Relaxed structures: ZnIn2S4

In ZnIn2S4, one In atom in 12 (6-fold site) was replaced by Hg or Pb. All runs used one cell of 42 atoms, in which the atoms and the lattice relaxed.

ZnIn2S4 (P-3m1), relaxed in r2SCAN+rVV10:
{"group": "P-3m1", "cell": {"a": 3.883, "c": 24.777}, "sites": [["In", "2c", 0, 0, 0.2316], ["In", "2d", "1/3", "2/3", 0.6069], ["S", "2d", "1/3", "2/3", 0.1835], ["S", "2d", "1/3", "2/3", 0.4387], ["S", "2d", "1/3", "2/3", 0.7031], ["S", "2d", "1/3", "2/3", 0.9384], ["Zn", "2d", "1/3", "2/3", 0.0421]]}

Hg substituting for In (6-fold site) in ZnIn2S4 (P-3m1), 1 in 12, spin-polarized, relaxed in r2SCAN+D3(BJ):
{"group": "P31m", "cell": {"a": 6.694, "c": 24.689}, "sites": [["Hg", "1a", 0, 0, 0.1972], ["In", "1a", 0, 0, 0.7675], ["In", "2b", "1/3", "2/3", 0.2384], ["In", "2b", "1/3", "2/3", 0.7677], ["In", "3c", 0, 0.3333, 0.6052], ["In", "3c", 0, 0.664, 0.3896], ["S", "3c", 0, 0.3313, 0.4354], ["S", "3c", 0, 0.3334, 0.7016], ["S", "3c", 0, 0.3344, 0.9336], ["S", "3c", 0, 0.3636, 0.1791], ["S", "3c", 0, 0.6666, 0.559], ["S", "3c", 0, 0.6668, 0.8158], ["S", "3c", 0, 0.6722, 0.0565], ["S", "3c", 0, 0.6757, 0.2932], ["Zn", "3c", 0, 0.3407, 0.0812], ["Zn", "3c", 0, 0.668, 0.9577]]}

Hg substituting for In (6-fold site) in ZnIn2S4 (P-3m1), 1 in 12, spin-polarized, relaxed in rVV10:
{"group": "P31m", "cell": {"a": 6.809, "c": 24.874}, "sites": [["Hg", "1a", 0, 0, 0.2005], ["In", "1a", 0, 0, 0.7675], ["In", "2b", "1/3", "2/3", 0.2397], ["In", "2b", "1/3", "2/3", 0.7677], ["In", "3c", 0, 0.3333, 0.604], ["In", "3c", 0, 0.6638, 0.3919], ["S", "3c", 0, 0.3314, 0.4382], ["S", "3c", 0, 0.3334, 0.7015], ["S", "3c", 0, 0.3343, 0.9303], ["S", "3c", 0, 0.3637, 0.1795], ["S", "3c", 0, 0.6666, 0.5573], ["S", "3c", 0, 0.6668, 0.8168], ["S", "3c", 0, 0.6717, 0.0552], ["S", "3c", 0, 0.6794, 0.2943], ["Zn", "3c", 0, 0.3403, 0.0812], ["Zn", "3c", 0, 0.668, 0.9555]]}

Hg substituting for In (6-fold site) in ZnIn2S4 (P-3m1), 1 in 12, spin-polarized, relaxed in r2SCAN+rVV10:
{"group": "P31m", "cell": {"a": 6.695, "c": 24.712}, "sites": [["Hg", "1a", 0, 0, 0.1973], ["In", "1a", 0, 0, 0.7673], ["In", "2b", "1/3", "2/3", 0.2386], ["In", "2b", "1/3", "2/3", 0.7675], ["In", "3c", 0, 0.3333, 0.6051], ["In", "3c", 0, 0.664, 0.3897], ["S", "3c", 0, 0.3314, 0.4356], ["S", "3c", 0, 0.3334, 0.7014], ["S", "3c", 0, 0.3345, 0.9333], ["S", "3c", 0, 0.3638, 0.1792], ["S", "3c", 0, 0.6666, 0.5587], ["S", "3c", 0, 0.6668, 0.8157], ["S", "3c", 0, 0.6722, 0.0565], ["S", "3c", 0, 0.6764, 0.2933], ["Zn", "3c", 0, 0.3408, 0.0814], ["Zn", "3c", 0, 0.668, 0.9577]]}

Pb substituting for In (6-fold site) in ZnIn2S4 (P-3m1), 1 in 12, spin-polarized, relaxed in r2SCAN+D3(BJ):
{"group": "P31m", "cell": {"a": 6.754, "c": 24.755}, "sites": [["In", "1a", 0, 0, 0.7688], ["In", "2b", "1/3", "2/3", 0.2358], ["In", "2b", "1/3", "2/3", 0.7689], ["In", "3c", 0, 0.3333, 0.6075], ["In", "3c", 0, 0.6658, 0.3947], ["Pb", "1a", 0, 0, 0.222], ["S", "3c", 0, 0.3318, 0.4398], ["S", "3c", 0, 0.3333, 0.7039], ["S", "3c", 0, 0.3337, 0.938], ["S", "3c", 0, 0.3641, 0.1805], ["S", "3c", 0, 0.6583, 0.2986], ["S", "3c", 0, 0.6666, 0.5626], ["S", "3c", 0, 0.6667, 0.8166], ["S", "3c", 0, 0.6676, 0.06], ["Zn", "3c", 0, 0.3343, 0.0415], ["Zn", "3c", 0, 0.6672, 0.9562]]}

Pb substituting for In (6-fold site) in ZnIn2S4 (P-3m1), 1 in 12, spin-polarized, relaxed in rVV10 (doubtful):
{"group": "P31m", "cell": {"a": 6.881, "c": 24.777}, "sites": [["In", "1a", 0, 0, 0.7696], ["In", "2b", "1/3", "2/3", 0.2338], ["In", "2b", "1/3", "2/3", 0.7696], ["In", "3c", 0, 0.3333, 0.6061], ["In", "3c", 0, 0.6659, 0.3963], ["Pb", "1a", 0, 0, 0.2245], ["S", "3c", 0, 0.3319, 0.4419], ["S", "3c", 0, 0.3333, 0.7043], ["S", "3c", 0, 0.3336, 0.9373], ["S", "3c", 0, 0.3611, 0.1787], ["S", "3c", 0, 0.6566, 0.2983], ["S", "3c", 0, 0.6666, 0.5606], ["S", "3c", 0, 0.6666, 0.8186], ["S", "3c", 0, 0.6674, 0.0611], ["Zn", "3c", 0, 0.334, 0.0447], ["Zn", "3c", 0, 0.6671, 0.9518]]}

Pb substituting for In (6-fold site) in ZnIn2S4 (P-3m1), 1 in 12, spin-polarized, relaxed in r2SCAN+rVV10:
{"group": "P31m", "cell": {"a": 6.756, "c": 24.77}, "sites": [["In", "1a", 0, 0, 0.7686], ["In", "2b", "1/3", "2/3", 0.236], ["In", "2b", "1/3", "2/3", 0.7686], ["In", "3c", 0, 0.3333, 0.6073], ["In", "3c", 0, 0.6658, 0.3949], ["Pb", "1a", 0, 0, 0.2222], ["S", "3c", 0, 0.3319, 0.4401], ["S", "3c", 0, 0.3333, 0.7037], ["S", "3c", 0, 0.3338, 0.9379], ["S", "3c", 0, 0.3642, 0.1807], ["S", "3c", 0, 0.6585, 0.2988], ["S", "3c", 0, 0.6666, 0.5623], ["S", "3c", 0, 0.6667, 0.8165], ["S", "3c", 0, 0.6676, 0.0601], ["Zn", "3c", 0, 0.3343, 0.0414], ["Zn", "3c", 0, 0.6672, 0.9563]]}
